Computed properties of Sn4S3O3 (Cm)

This crystal was modelled from Sn2O3 (C2/m) by replacing 50% of the O by S in an ordered pattern.

The geometry is from r2SCAN+rVV10 (our DFT code, 500 eV cutoff) under symmetry constraints. Single-point runs followed with G0W0@HSE06 (VASP). Values from rVV10 (our DFT code) follow a separate relaxation.

Computing times, on virtual CPUs of a shared AMD EPYC server
Method | k-points | One run
r2SCAN+rVV10 (our DFT code) | 7×7×7 | 3.5 min on 1 CPU
r2SCAN+rVV10 (VASP) | 7×7×7 | not given
rVV10 (our DFT code) | 7×7×7 | 2.3 min on 1 CPU
r2SCAN+rVV10 (our DFT code, second run) | 7×7×7 | 2.3 min on 1 CPU
HLE17 (VASP) | 7×7×7 | not given
HISS (our DFT code) | 4×4×4 | 81 s on 2 CPUs
HSE06 (our DFT code) | 4×4×4 | 82 s on 2 CPUs
G0W0@HSE06 (VASP) | 3×3×3 | not given
evGW0@r2SCAN (VASP) | 3×3×3 | not given
One run is the wall time to compute the 10-atom cell from scratch, at fixed geometry with those k-points, plus any analysis of its bands, orbitals and charges, which differs between methods.

An atom moved by 0.9 Å as the cell relaxed, so its bonds may not be those that it was built with. The G0W0@HSE06 k-mesh misses a band edge, which was reached by a step of 0.36 eV along the r2SCAN+rVV10 bands. The formation energy's elemental references include the S8 molecule.

The crystal is monoclinic (Cm). Its primitive cell in POSCAR format:
Sn4S3O3
1.0
-3.4456 0 0
1.7228 8.9742 0.3864
1.7228 3.8164 -6.5826
O S Sn
3 3 4
Direct
0.8772 0.4226 0.3319
0.1023 0.5494 0.6552
0.2093 0.3729 0.0456
0.8004 0.7073 0.8936
0.5111 0.7842 0.2381
0.4968 0.1923 0.8014
0.8683 0.1713 0.5652
0.1367 0.8099 0.4636
0.6454 0.4489 0.842
0.3524 0.5413 0.1635

Band gap (eV): r2SCAN+rVV10 gives 1.04, G0W0@HSE06 gives 1.87, rVV10 gives 0.53
Formation energy (eV/atom): r2SCAN+rVV10 gives −0.988, rVV10 gives −0.942
Volume per atom (Å³): r2SCAN+rVV10 gives 20.86, rVV10 gives 21.47
Bulk modulus (GPa): rVV10 gives 30

In r2SCAN+rVV10 the gap is indirect; the valence edge is mainly S p and Sn s; the conduction edge is mainly Sn p, Sn s and S p. The self-consistent evGW0@r2SCAN in the program VASP gives a band gap of 1.76 eV. Local-orbital LDA in the program SIESTA has no result, as it relaxes the crystal to another structure.

At 0 K, r2SCAN+rVV10 finds no imaginary vibration at the zone centre.